Relaxed structures: Ag2CdSiS3Te

In Ag2CdSiS3Te, every Ag atom was replaced by Na, K or Au. Each began in the structure of Ag2CdSiS3Te, and the atoms and the lattice relaxed within its symmetry.

Ag2CdSiS3Te (Cm), relaxed in r2SCAN+SOC:
{"group": "Cm", "cell": {"a": 8.236, "b": 7.936, "c": 7.135, "beta": 123.93}, "sites": [["Ag", "4b", 0.4911, 0.2918, 0.9991], ["Cd", "2a", 0.0198, 0.5, 0.5293], ["S", "2a", 0.1456, 0, 0.3268], ["S", "4b", 0.1287, 0.2169, 0.7542], ["Si", "2a", 0.038, 0, 0.5377], ["Te", "2a", 0.1711, 0.5, 0.2625]]}

Na2CdSiS3Te (Cm), relaxed in PBEsol:
{"group": "Cm", "cell": {"a": 7.943, "b": 7.761, "c": 6.893, "beta": 111.38}, "sites": [["Cd", "2a", 0.0295, 0.5, 0.5241], ["Na", "4b", 0.4459, 0.2726, 0.0297], ["S", "2a", 0.1918, 0, 0.3183], ["S", "4b", 0.1052, 0.2183, 0.7326], ["Si", "2a", 0.0554, 0, 0.5313], ["Te", "2a", 0.2351, 0.5, 0.2646]]}

Na2CdSiS3Te (Cm), relaxed in r2SCAN:
{"group": "Cm", "cell": {"a": 7.999, "b": 7.868, "c": 6.945, "beta": 112.15}, "sites": [["Cd", "2a", 0.0301, 0.5, 0.5257], ["Na", "4b", 0.4488, 0.275, 0.0282], ["S", "2a", 0.1891, 0, 0.3218], ["S", "4b", 0.1055, 0.2156, 0.7314], ["Si", "2a", 0.0545, 0, 0.5318], ["Te", "2a", 0.2319, 0.5, 0.2644]]}

Na2CdSiS3Te (Cm), relaxed in r2SCAN+SOC:
{"group": "Cm", "cell": {"a": 8.0, "b": 7.866, "c": 6.945, "beta": 112.15}, "sites": [["Cd", "2a", 0.03, 0.5, 0.5256], ["Na", "4b", 0.4488, 0.275, 0.0281], ["S", "2a", 0.1891, 0, 0.3219], ["S", "4b", 0.1055, 0.2157, 0.7315], ["Si", "2a", 0.0545, 0, 0.5319], ["Te", "2a", 0.2319, 0.5, 0.2644]]}

K2CdSiS3Te (Cm), unstable to distortion according to a learned potential, relaxed in PBEsol:
{"group": "Cm", "cell": {"a": 8.111, "b": 7.825, "c": 7.391, "beta": 107.57}, "sites": [["Cd", "2a", 0.0265, 0.5, 0.5226], ["K", "4b", 0.4371, 0.2546, 0.0346], ["S", "2a", 0.2057, 0, 0.3308], ["S", "4b", 0.0976, 0.2172, 0.7085], ["Si", "2a", 0.0587, 0, 0.5261], ["Te", "2a", 0.2538, 0.5, 0.2972]]}

K2CdSiS3Te (Cm), unstable to distortion according to a learned potential, relaxed in r2SCAN:
{"group": "Cm", "cell": {"a": 8.182, "b": 7.926, "c": 7.44, "beta": 107.67}, "sites": [["Cd", "2a", 0.0273, 0.5, 0.5235], ["K", "4b", 0.4372, 0.2549, 0.0345], ["S", "2a", 0.2054, 0, 0.3336], ["S", "4b", 0.097, 0.2148, 0.7064], ["Si", "2a", 0.0588, 0, 0.5262], ["Te", "2a", 0.2543, 0.5, 0.298]]}

K2CdSiS3Te (Cm), unstable to distortion according to a learned potential, relaxed in r2SCAN+SOC:
{"group": "Cm", "cell": {"a": 8.183, "b": 7.924, "c": 7.44, "beta": 107.67}, "sites": [["Cd", "2a", 0.0272, 0.5, 0.5234], ["K", "4b", 0.4372, 0.2548, 0.0345], ["S", "2a", 0.2054, 0, 0.3336], ["S", "4b", 0.097, 0.2149, 0.7064], ["Si", "2a", 0.0589, 0, 0.5262], ["Te", "2a", 0.2542, 0.5, 0.2979]]}

Au2CdSiS3Te (Cm), relaxed in r2SCAN:
{"group": "Cm", "cell": {"a": 8.431, "b": 8.014, "c": 7.072, "beta": 125.94}, "sites": [["Au", "4b", 0.4152, 0.3051, 0.9709], ["Cd", "2a", 0.0427, 0, 0.4631], ["S", "2a", 0.3432, 0.5, 0.6701], ["S", "4b", 0.3799, 0.2169, 0.2609], ["Si", "2a", 0.0265, 0.5, 0.4728], ["Te", "2a", 0.4485, 0, 0.7675]]}

Au2CdSiS3Te (Cm), relaxed in r2SCAN+SOC:
{"group": "Cm", "cell": {"a": 8.479, "b": 8.158, "c": 6.912, "beta": 126.55}, "sites": [["Au", "4b", 0.4168, 0.3073, 0.9753], ["Cd", "2a", 0.0426, 0, 0.4299], ["S", "2a", 0.3448, 0.5, 0.6701], ["S", "4b", 0.3768, 0.2128, 0.2643], ["Si", "2a", 0.0298, 0.5, 0.481], ["Te", "2a", 0.4468, 0, 0.7768]]}

K2CdSiS3Te (Cm), held on the lattice of Ag2CdSiS3Te, relaxed in HSE06:
{"group": "Cm", "cell": {"a": 8.253, "b": 7.976, "c": 7.175, "beta": 123.83}, "sites": [["Cd", "2a", 0.0657, 0.5, 0.5098], ["K", "4b", 0.4564, 0.31, 0.0228], ["S", "2a", 0.2189, 0, 0.405], ["S", "4b", 0.0752, 0.2193, 0.7114], ["Si", "2a", 0.06, 0, 0.5452], ["Te", "2a", 0.2062, 0.5, 0.2348]]}

K2CdSiS3Te (Cm), held on the lattice of Ag2CdSiS3Te, relaxed in PBEsol:
{"group": "Cm", "cell": {"a": 8.18, "b": 7.869, "c": 7.026, "beta": 124.27}, "sites": [["Cd", "2a", 0.0755, 0.5, 0.509], ["K", "4b", 0.4531, 0.3113, 0.0267], ["S", "2a", 0.2288, 0, 0.4119], ["S", "4b", 0.0685, 0.2229, 0.7106], ["Si", "2a", 0.0632, 0, 0.5471], ["Te", "2a", 0.2033, 0.5, 0.2203]]}

K2CdSiS3Te (Cm), held on the lattice of Ag2CdSiS3Te, relaxed in r2SCAN:
{"group": "Cm", "cell": {"a": 8.236, "b": 7.939, "c": 7.137, "beta": 123.92}, "sites": [["Cd", "2a", 0.0701, 0.5, 0.5099], ["K", "4b", 0.4548, 0.3128, 0.0238], ["S", "2a", 0.2235, 0, 0.4096], ["S", "4b", 0.0733, 0.2193, 0.7117], ["Si", "2a", 0.0606, 0, 0.545], ["Te", "2a", 0.2037, 0.5, 0.2276]]}

K2CdSiS3Te (Cm), held on the lattice of Ag2CdSiS3Te, relaxed in r2SCAN+SOC:
{"group": "Cm", "cell": {"a": 8.236, "b": 7.936, "c": 7.136, "beta": 123.93}, "sites": [["Cd", "2a", 0.07, 0.5, 0.5099], ["K", "4b", 0.4548, 0.3128, 0.0237], ["S", "2a", 0.2235, 0, 0.4096], ["S", "4b", 0.0733, 0.2194, 0.7117], ["Si", "2a", 0.0607, 0, 0.5451], ["Te", "2a", 0.2036, 0.5, 0.2275]]}
